Relaxed structures: Al3AsSb2

Biaxial strain was applied to Al3AsSb2 in the (0001) plane. Positive strain is tensile. Indices refer to the conventional cell of the ordered crystal (P3m1). On the cubic axes of the simpler crystal in which As and Sb aren't told apart, (0001) is of the type {111}. The atoms and the rest of the lattice relaxed, so that the only stress is the imposed one.

Al3AsSb2 (P3m1), relaxed in r2SCAN (VASP):
{"group": "P3m1", "cell": {"a": 4.255, "c": 10.433}, "sites": [["Al", "1a", 0, 0, 0.9859], ["Al", "1b", "1/3", "2/3", 0.6801], ["Al", "1c", "2/3", "1/3", 0.333], ["As", "1a", 0, 0, 0.7494], ["Sb", "1b", "1/3", "2/3", 0.4241], ["Sb", "1c", "2/3", "1/3", 0.0775]]}

Al3AsSb2 (P3m1), relaxed in LDA (GPAW):
{"group": "P3m1", "cell": {"a": 4.207, "c": 10.309}, "sites": [["Al", "1a", 0, 0, 0.9864], ["Al", "1b", "1/3", "2/3", 0.6797], ["Al", "1c", "2/3", "1/3", 0.333], ["As", "1a", 0, 0, 0.749], ["Sb", "1b", "1/3", "2/3", 0.4241], ["Sb", "1c", "2/3", "1/3", 0.0778]]}

Al3AsSb2 (P3m1), relaxed in MS0 (VASP):
{"group": "P3m1", "cell": {"a": 4.266, "c": 10.466}, "sites": [["Al", "1a", 0, 0, 0.9862], ["Al", "1b", "1/3", "2/3", 0.6796], ["Al", "1c", "2/3", "1/3", 0.333], ["As", "1a", 0, 0, 0.7498], ["Sb", "1b", "1/3", "2/3", 0.4238], ["Sb", "1c", "2/3", "1/3", 0.0775]]}

Al3AsSb2 (P3m1), -0.8% biaxial strain in the (0001) plane, relaxed in r2SCAN (VASP):
{"group": "P3m1", "cell": {"a": 4.221, "c": 10.475}, "sites": [["Al", "1a", 0, 0, 0.9851], ["Al", "1b", "1/3", "2/3", 0.6797], ["Al", "1c", "2/3", "1/3", 0.3324], ["As", "1a", 0, 0, 0.7498], ["Sb", "1b", "1/3", "2/3", 0.4249], ["Sb", "1c", "2/3", "1/3", 0.0781]]}

Al3AsSb2 (P3m1), -0.8% biaxial strain in the (0001) plane, relaxed in PBEsol (VASP):
{"group": "P3m1", "cell": {"a": 4.215, "c": 10.461}, "sites": [["Al", "1a", 0, 0, 0.9851], ["Al", "1b", "1/3", "2/3", 0.6798], ["Al", "1c", "2/3", "1/3", 0.3323], ["As", "1a", 0, 0, 0.7493], ["Sb", "1b", "1/3", "2/3", 0.4252], ["Sb", "1c", "2/3", "1/3", 0.0783]]}

Al3AsSb2 (P3m1), -0.8% biaxial strain in the (0001) plane, relaxed in LDA (GPAW):
{"group": "P3m1", "cell": {"a": 4.173, "c": 10.355}, "sites": [["Al", "1a", 0, 0, 0.9857], ["Al", "1b", "1/3", "2/3", 0.6793], ["Al", "1c", "2/3", "1/3", 0.3323], ["As", "1a", 0, 0, 0.7494], ["Sb", "1b", "1/3", "2/3", 0.4249], ["Sb", "1c", "2/3", "1/3", 0.0785]]}

Al3AsSb2 (P3m1), -0.8% biaxial strain in the (0001) plane, relaxed in MS0 (VASP):
{"group": "P3m1", "cell": {"a": 4.232, "c": 10.507}, "sites": [["Al", "1a", 0, 0, 0.9855], ["Al", "1b", "1/3", "2/3", 0.6794], ["Al", "1c", "2/3", "1/3", 0.3323], ["As", "1a", 0, 0, 0.7501], ["Sb", "1b", "1/3", "2/3", 0.4246], ["Sb", "1c", "2/3", "1/3", 0.0781]]}

Al3AsSb2 (P3m1), -1.6% biaxial strain in the (0001) plane, relaxed in r2SCAN (VASP):
{"group": "P3m1", "cell": {"a": 4.187, "c": 10.519}, "sites": [["Al", "1a", 0, 0, 0.9844], ["Al", "1b", "1/3", "2/3", 0.6793], ["Al", "1c", "2/3", "1/3", 0.3317], ["As", "1a", 0, 0, 0.7501], ["Sb", "1b", "1/3", "2/3", 0.4257], ["Sb", "1c", "2/3", "1/3", 0.0787]]}

Al3AsSb2 (P3m1), -1.6% biaxial strain in the (0001) plane, relaxed in PBEsol (VASP):
{"group": "P3m1", "cell": {"a": 4.181, "c": 10.509}, "sites": [["Al", "1a", 0, 0, 0.9843], ["Al", "1b", "1/3", "2/3", 0.6793], ["Al", "1c", "2/3", "1/3", 0.3316], ["As", "1a", 0, 0, 0.7498], ["Sb", "1b", "1/3", "2/3", 0.426], ["Sb", "1c", "2/3", "1/3", 0.079]]}

Al3AsSb2 (P3m1), -1.6% biaxial strain in the (0001) plane, relaxed in LDA (GPAW):
{"group": "P3m1", "cell": {"a": 4.139, "c": 10.402}, "sites": [["Al", "1a", 0, 0, 0.9849], ["Al", "1b", "1/3", "2/3", 0.6788], ["Al", "1c", "2/3", "1/3", 0.3316], ["As", "1a", 0, 0, 0.7499], ["Sb", "1b", "1/3", "2/3", 0.4257], ["Sb", "1c", "2/3", "1/3", 0.0792]]}

Al3AsSb2 (P3m1), -1.6% biaxial strain in the (0001) plane, relaxed in MS0 (VASP):
{"group": "P3m1", "cell": {"a": 4.198, "c": 10.549}, "sites": [["Al", "1a", 0, 0, 0.9848], ["Al", "1b", "1/3", "2/3", 0.679], ["Al", "1c", "2/3", "1/3", 0.3317], ["As", "1a", 0, 0, 0.7505], ["Sb", "1b", "1/3", "2/3", 0.4253], ["Sb", "1c", "2/3", "1/3", 0.0787]]}

Al3AsSb2 (P3m1), -2.4% biaxial strain in the (0001) plane, relaxed in r2SCAN (VASP):
{"group": "P3m1", "cell": {"a": 4.153, "c": 10.563}, "sites": [["Al", "1a", 0, 0, 0.9836], ["Al", "1b", "1/3", "2/3", 0.6789], ["Al", "1c", "2/3", "1/3", 0.331], ["As", "1a", 0, 0, 0.7506], ["Sb", "1b", "1/3", "2/3", 0.4265], ["Sb", "1c", "2/3", "1/3", 0.0794]]}

Al3AsSb2 (P3m1), -2.4% biaxial strain in the (0001) plane, relaxed in PBEsol (VASP):
{"group": "P3m1", "cell": {"a": 4.147, "c": 10.558}, "sites": [["Al", "1a", 0, 0, 0.9836], ["Al", "1b", "1/3", "2/3", 0.6788], ["Al", "1c", "2/3", "1/3", 0.3308], ["As", "1a", 0, 0, 0.7503], ["Sb", "1b", "1/3", "2/3", 0.4268], ["Sb", "1c", "2/3", "1/3", 0.0797]]}

Al3AsSb2 (P3m1), -2.4% biaxial strain in the (0001) plane, relaxed in LDA (GPAW):
{"group": "P3m1", "cell": {"a": 4.106, "c": 10.451}, "sites": [["Al", "1a", 0, 0, 0.9842], ["Al", "1b", "1/3", "2/3", 0.6782], ["Al", "1c", "2/3", "1/3", 0.3309], ["As", "1a", 0, 0, 0.7503], ["Sb", "1b", "1/3", "2/3", 0.4265], ["Sb", "1c", "2/3", "1/3", 0.0799]]}

Al3AsSb2 (P3m1), -2.4% biaxial strain in the (0001) plane, relaxed in MS0 (VASP):
{"group": "P3m1", "cell": {"a": 4.164, "c": 10.593}, "sites": [["Al", "1a", 0, 0, 0.9841], ["Al", "1b", "1/3", "2/3", 0.6785], ["Al", "1c", "2/3", "1/3", 0.331], ["As", "1a", 0, 0, 0.7509], ["Sb", "1b", "1/3", "2/3", 0.4261], ["Sb", "1c", "2/3", "1/3", 0.0794]]}

Al3AsSb2 (P3m1), -2.4% biaxial strain in the (0001) plane, other dimensions held, relaxed in r2SCAN (VASP):
{"group": "P3m1", "cell": {"a": 4.153, "c": 10.433}, "sites": [["Al", "1a", 0, 0, 0.9841], ["Al", "1b", "1/3", "2/3", 0.6795], ["Al", "1c", "2/3", "1/3", 0.3316], ["As", "1a", 0, 0, 0.7498], ["Sb", "1b", "1/3", "2/3", 0.4261], ["Sb", "1c", "2/3", "1/3", 0.0789]]}

Al3AsSb2 (P3m1), -2.4% biaxial strain in the (0001) plane, other dimensions held, relaxed in PBEsol (VASP):
{"group": "P3m1", "cell": {"a": 4.147, "c": 10.414}, "sites": [["Al", "1a", 0, 0, 0.984], ["Al", "1b", "1/3", "2/3", 0.6796], ["Al", "1c", "2/3", "1/3", 0.3315], ["As", "1a", 0, 0, 0.7493], ["Sb", "1b", "1/3", "2/3", 0.4264], ["Sb", "1c", "2/3", "1/3", 0.0791]]}

Al3AsSb2 (P3m1), -2.4% biaxial strain in the (0001) plane, other dimensions held, relaxed in LDA (GPAW):
{"group": "P3m1", "cell": {"a": 4.106, "c": 10.309}, "sites": [["Al", "1a", 0, 0, 0.9846], ["Al", "1b", "1/3", "2/3", 0.679], ["Al", "1c", "2/3", "1/3", 0.3316], ["As", "1a", 0, 0, 0.7494], ["Sb", "1b", "1/3", "2/3", 0.4261], ["Sb", "1c", "2/3", "1/3", 0.0793]]}

Al3AsSb2 (P3m1), -2.4% biaxial strain in the (0001) plane, other dimensions held, relaxed in MS0 (VASP):
{"group": "P3m1", "cell": {"a": 4.164, "c": 10.466}, "sites": [["Al", "1a", 0, 0, 0.9844], ["Al", "1b", "1/3", "2/3", 0.6791], ["Al", "1c", "2/3", "1/3", 0.3316], ["As", "1a", 0, 0, 0.7501], ["Sb", "1b", "1/3", "2/3", 0.4258], ["Sb", "1c", "2/3", "1/3", 0.079]]}
